Relaxed structures: In6PAs4Sb

One point defect at a time was put into In6PAs4Sb: In-on-As antisite (site 1 of 4); In-on-As antisite (site 4 of 4); In vacancy (next to 2 As and 2 P). The perfect cell has 24 atoms. Its lattice was held, and the atoms relaxed.

In6PAs4Sb (Pm), relaxed in PBE (VASP):
{"group": "Pm", "cell": {"a": 7.625, "b": 4.402, "c": 10.785, "beta": 90.06}, "sites": [["As", "1a", 0.6622, 0, 0.3334], ["As", "1b", 0.1717, 0.5, 0.3423], ["As", "1b", 0.4971, 0.5, 0.9967], ["As", "1b", 0.832, 0.5, 0.6602], ["In", "1a", 0.0006, 0, 0.2656], ["In", "1a", 0.3445, 0, 0.9059], ["In", "1a", 0.6584, 0, 0.5822], ["In", "1b", 0.1758, 0.5, 0.5911], ["In", "1b", 0.4995, 0.5, 0.2472], ["In", "1b", 0.8199, 0.5, 0.9075], ["P", "1a", 0.336, 0, 0.6657], ["Sb", "1a", 0.0022, 0, 0.0024]]}

A neutral In-on-As antisite (site 1 of 4) in In6PAs4Sb (Pm), 24-atom cell, relaxed in r2SCAN (VASP):
24
Lattice="0 -8.6964 0 7.5351 -4.3482 0.0035 0.0049 4.3482 10.6586" pbc="T T T"
Sb 0.002 -4.348 0.026
Sb 7.529 -4.348 0.12
In 3.821 -6.461 2.5
In 3.821 -2.235 2.5
In 0.023 -4.348 2.817
In 7.37 -4.348 2.893
As 2.572 -4.348 3.548
In 2.579 -8.696 3.587
As 6.218 -6.564 3.676
As 6.218 -2.132 3.676
In 2.563 -4.348 6.215
In 6.205 -6.532 6.327
In 6.205 -2.164 6.327
In 2.483 0 6.315
As 1.233 -6.483 7.103
P 5.003 -4.348 7.084
As 1.233 -2.213 7.103
P 4.986 0 7.059
In 4.966 -4.348 9.643
In 5.024 0 9.571
In 1.366 -2.198 9.719
In 1.366 2.198 9.719
As 3.849 -6.562 10.537
As 3.849 -2.135 10.537

A neutral In-on-As antisite (site 1 of 4) in In6PAs4Sb (Pm), 24-atom cell, relaxed in PBE (VASP):
24
Lattice="0 -8.8042 0 7.625 -4.4021 0.0042 0.006 4.4021 10.7846" pbc="T T T"
Sb 0.001 -4.402 0.021
Sb 7.616 -4.402 0.119
In 3.866 -6.534 2.53
In 3.866 -2.27 2.53
In 0.021 -4.402 2.844
In 7.45 -4.402 2.92
In 2.606 -8.804 3.633
As 2.597 -4.402 3.596
As 6.291 -6.648 3.72
As 6.291 -2.156 3.72
In 2.597 -4.402 6.297
In 6.28 -6.612 6.404
In 6.28 -2.192 6.404
In 2.53 0 6.398
P 5.057 -8.804 7.144
As 1.253 -6.567 7.188
P 5.066 -4.402 7.168
As 1.253 -2.237 7.188
In 5.085 0 9.681
In 5.026 -4.402 9.752
In 1.38 -2.226 9.836
In 1.38 2.226 9.836
As 3.894 -6.641 10.661
As 3.894 -2.163 10.661

A neutral In-on-As antisite (site 4 of 4) in In6PAs4Sb (Pm), 24-atom cell, relaxed in r2SCAN (VASP):
24
Lattice="0 -8.6964 0 7.5351 -4.3482 0.0035 0.0049 4.3482 10.6586" pbc="T T T"
In 3.677 -6.522 2.536
In 3.781 -2.174 2.638
In 0.069 -4.451 2.766
In 0.069 0.103 2.766
As 2.581 -8.69 3.576
In 6.235 -6.522 3.648
As 2.581 -4.354 3.576
As 6.239 -2.174 3.688
In 2.592 -4.355 6.232
In 2.592 0.007 6.232
In 6.162 -6.522 6.372
In 6.215 -2.174 6.356
As 1.262 -2.174 6.948
As 1.277 -6.522 7.048
P 4.998 -4.329 7.172
P 4.998 -0.019 7.172
In 1.367 -2.174 9.532
In 4.926 -4.34 9.713
In 4.926 -0.008 9.713
In 1.348 2.174 9.685
As 3.781 -6.522 10.648
As 3.736 -2.174 10.597
Sb 0.008 -4.302 10.65
Sb 0.008 -0.046 10.65

A neutral In-on-As antisite (site 4 of 4) in In6PAs4Sb (Pm), 24-atom cell, relaxed in PBE (VASP):
24
Lattice="0 -8.8042 0 7.625 -4.4021 0.0042 0.006 4.4021 10.7846" pbc="T T T"
In 3.709 -6.603 2.569
In 3.827 -2.201 2.664
In 0.075 -4.511 2.797
In 0.075 0.109 2.797
As 2.613 -8.802 3.624
As 2.613 -4.405 3.624
In 6.309 -6.603 3.683
As 6.314 -2.201 3.73
In 2.625 -4.407 6.316
In 2.625 0.005 6.316
In 6.23 -6.603 6.446
In 6.286 -2.201 6.432
As 1.273 -2.201 7.037
As 1.291 -6.603 7.135
P 5.06 -4.383 7.254
P 5.06 -0.019 7.254
In 1.388 -2.201 9.653
In 4.989 -4.395 9.821
In 4.989 -0.007 9.821
In 1.36 2.201 9.803
As 3.79 -2.201 10.722
As 3.826 -6.603 10.766
Sb 0.008 -4.355 10.775
Sb 0.008 -0.047 10.775

A neutral In vacancy (next to 2 As and 2 P) in In6PAs4Sb (Pm), 24-atom cell, relaxed in r2SCAN (VASP):
23
Lattice="0 -8.6964 0 7.5351 -4.3482 0.0035 0.0049 4.3482 10.6586" pbc="T T T"
Sb 7.495 -8.689 0.06
Sb 7.495 -4.356 0.06
In 3.845 -6.522 2.696
In 3.776 -2.174 2.653
In 7.497 -8.626 2.92
In 7.497 -4.418 2.92
As 2.544 -8.692 3.56
As 2.544 -4.353 3.56
As 6.257 -2.174 3.652
As 6.231 -6.522 3.919
In 2.629 -4.299 6.237
In 2.629 -0.049 6.237
In 6.146 -2.174 6.336
P 5.063 -8.646 7.027
As 1.268 -6.522 6.976
P 5.063 -4.399 7.027
As 1.165 -2.174 6.959
In 4.924 -4.341 9.546
In 4.924 -0.008 9.546
In 1.369 -2.174 9.563
In 1.383 2.174 9.6
As 3.808 -6.522 10.615
As 3.793 -2.174 10.642

A neutral In vacancy (next to 2 As and 2 P) in In6PAs4Sb (Pm), 24-atom cell, relaxed in PBE (VASP):
23
Lattice="0 -8.8042 0 7.625 -4.4021 0.0042 0.006 4.4021 10.7846" pbc="T T T"
Sb 7.585 -8.797 0.058
Sb 7.585 -4.409 0.058
In 3.907 -6.603 2.737
In 3.822 -2.201 2.688
In 7.582 -8.723 2.953
In 7.582 -4.483 2.953
As 2.575 -8.798 3.609
As 2.575 -4.408 3.609
As 6.337 -2.201 3.697
As 6.311 -6.603 4.01
In 2.664 -4.335 6.326
In 2.664 -0.067 6.326
In 6.198 -2.201 6.421
As 1.282 -6.603 7.048
As 1.139 -2.201 7.031
P 5.133 -8.74 7.098
P 5.133 -4.466 7.098
In 4.982 -4.39 9.642
In 4.982 -0.012 9.642
In 1.392 -2.201 9.667
In 1.402 2.201 9.703
As 3.862 -6.603 10.737
As 3.846 -2.201 10.77
